Relaxed structures: Ga2PAs

The amount of Si in Ga2PAs was varied, by putting it in place of one P atom (site 1 of 2) in cells of 32 and 16 atoms. In each cell the atoms and the lattice relaxed.

Ga2PAs (R3m), relaxed in PBEsol (VASP):
{"group": "R3m", "cell": {"a": 3.923, "c": 38.437}, "sites": [["As", "3a", 0, 0, 0.4388], ["As", "3a", 0, 0, 0.6864], ["Ga", "3a", 0, 0, 0.25], ["Ga", "3a", 0, 0, 0.5025], ["Ga", "3a", 0, 0, 0.7499], ["Ga", "3a", 0, 0, 0.9975], ["P", "3a", 0, 0, 0.1886], ["P", "3a", 0, 0, 0.9363]]}

Ga2PAs (R3m), relaxed in AM05 (SIESTA):
{"group": "R3m", "cell": {"a": 3.95, "c": 38.694}, "sites": [["As", "3a", 0, 0, 0.4387], ["As", "3a", 0, 0, 0.6864], ["Ga", "3a", 0, 0, 0.25], ["Ga", "3a", 0, 0, 0.5024], ["Ga", "3a", 0, 0, 0.7499], ["Ga", "3a", 0, 0, 0.9975], ["P", "3a", 0, 0, 0.1886], ["P", "3a", 0, 0, 0.9363]]}

Si substituting for P (site 1 of 2) in Ga2PAs (R3m), 12.5% Si, relaxed in PBEsol (VASP):
{"group": "R3m", "cell": {"a": 7.845, "c": 38.632}, "sites": [["As", "3a", 0, 0, 0.3136], ["As", "3a", 0, 0, 0.561], ["As", "9b", 0.0001, 0.5, 0.5609], ["As", "9b", 0.0002, 0.5001, 0.313], ["Ga", "3a", 0, 0, 0.003], ["Ga", "3a", 0, 0, 0.2502], ["Ga", "3a", 0, 0, 0.498], ["Ga", "3a", 0, 0, 0.7498], ["Ga", "9b", 0.0009, 0.5005, 0.25], ["Ga", "9b", 0.0016, 0.5008, 0.7502], ["Ga", "9b", 0.167, 0.334, 0.3365], ["Ga", "9b", 0.167, 0.3341, 0.8305], ["P", "3a", 0, 0, 0.8112], ["P", "9b", 0.0015, 0.5007, 0.064], ["P", "9b", 0.1679, 0.3358, 0.1448], ["Si", "3a", 0, 0, 0.0636]]}

Si substituting for P (site 1 of 2) in Ga2PAs (R3m), 12.5% Si, relaxed in AM05 (SIESTA):
{"group": "R3m", "cell": {"a": 7.9, "c": 38.883}, "sites": [["As", "3a", 0, 0, 0.3136], ["As", "3a", 0, 0, 0.561], ["As", "9b", 0, 0.5, 0.561], ["As", "9b", 0.0001, 0.5001, 0.313], ["Ga", "3a", 0, 0, 0.003], ["Ga", "3a", 0, 0, 0.2502], ["Ga", "3a", 0, 0, 0.498], ["Ga", "3a", 0, 0, 0.7498], ["Ga", "9b", 0.0009, 0.5004, 0.25], ["Ga", "9b", 0.0019, 0.5009, 0.7501], ["Ga", "9b", 0.167, 0.334, 0.3364], ["Ga", "9b", 0.167, 0.334, 0.8306], ["P", "3a", 0, 0, 0.8112], ["P", "9b", 0.0014, 0.5007, 0.064], ["P", "9b", 0.1678, 0.3356, 0.1448], ["Si", "3a", 0, 0, 0.0635]]}

Si substituting for P (site 1 of 2) in Ga2PAs (R3m), 25% Si, relaxed in PBEsol (VASP):
16
Lattice="3.921 0 0 -1.9605 -3.3956 0 0 -2.2638 -25.9045" pbc="T T T"
As 0 -4.528 -25.162
Ga 0 -4.528 -22.717
As 1.96 -3.396 -21.862
Ga 1.96 -3.396 -19.4
P 0 -2.264 -18.653
Ga 0 -2.264 -16.295
Si 0 -4.528 -15.396
Ga 0 -4.528 -13.006
As 1.96 -3.396 -12.084
Ga 1.96 -3.396 -9.656
As 0 -2.264 -8.786
Ga 0 -2.264 -6.339
P 1.96 -1.132 -5.586
Ga 1.96 -1.132 -3.227
P 1.96 -3.396 -2.473
Ga 1.96 -3.396 -0.119

Si substituting for P (site 1 of 2) in Ga2PAs (R3m), 25% Si, relaxed in AM05 (SIESTA):
16
Lattice="3.9487 0 0 -1.9743 -3.4196 0 0 -2.2798 -26.0652" pbc="T T T"
As 0 -4.56 -25.32
Ga 0 -4.56 -22.856
As 1.974 -3.42 -21.999
Ga 1.974 -3.42 -19.522
P 0 -2.28 -18.767
Ga 0 -2.28 -16.391
Si 0 -4.56 -15.491
Ga 0 -4.56 -13.089
As 1.974 -3.42 -12.163
Ga 1.974 -3.42 -9.716
As 0 -2.28 -8.842
Ga 0 -2.28 -6.379
P 1.974 -1.14 -5.621
Ga 1.974 -1.14 -3.245
P 1.974 -3.42 -2.487
Ga 1.974 -3.42 -0.116
